Relaxed structures: NaInTe2

Films of NaInTe2 with (101) faces were cut to different thicknesses. Each has the bulk's composition, and bare surfaces. The in-plane lattice was held at the bulk's, and all atoms relaxed.

The (101) surface of NaInTe2 (I4/mcm), 5.4 Å film, relaxed in PBEsol (VASP):
8
Lattice="6.8162 -0.0002 0 -1.8612 6.5572 0 0 0 16.3559" pbc="T T F"
Te 2.792 0.465 5.936
Na 1.863 3.744 6.121
In 1.11 0.223 8.178
In 4.472 0.709 8.178
Te -0.294 2.629 8.176
Te 4.016 4.86 8.18
Na 1.859 3.745 10.235
Te 2.791 0.467 10.42

The (101) surface of NaInTe2 (I4/mcm), 8.1 Å film, relaxed in PBEsol (VASP):
12
Lattice="6.8162 -0.0002 0 -1.8612 6.5572 0 0 0 19.0478" pbc="T T F"
Te 2.424 1.401 6.353
Na 0.824 4.761 6.891
In 4.91 0.985 7.135
Te 4.357 5.077 7.233
Te -0.57 2.486 9.08
Na 2.782 3.029 9.524
In -1.464 6.43 9.524
Te 1.314 6.214 9.968
Te 4.322 5.103 11.814
In 0.234 4.518 11.912
Na 4.983 1.618 12.156
Te 1.314 2.24 12.695

The (101) surface of NaInTe2 (I4/mcm), 10.8 Å film, relaxed in PBEsol (VASP):
16
Lattice="6.8162 -0.0002 0 -1.8612 6.5572 0 0 0 21.7397" pbc="T T F"
Te 2.378 1.362 6.324
Na 0.73 4.701 6.864
In 4.818 0.926 7.235
Te 4.28 5.027 7.162
Te -0.626 2.434 9.144
Na 2.728 2.976 9.368
In -1.472 6.353 9.42
Te 1.266 6.078 9.947
Te 4.316 5.156 11.792
In 0.238 4.881 12.32
Na 4.716 1.7 12.372
Te 1.254 2.242 12.596
In 2.625 3.751 14.504
Te 1.302 6.206 14.578
Na 4.852 6.532 14.876
Te 5.065 3.314 15.416
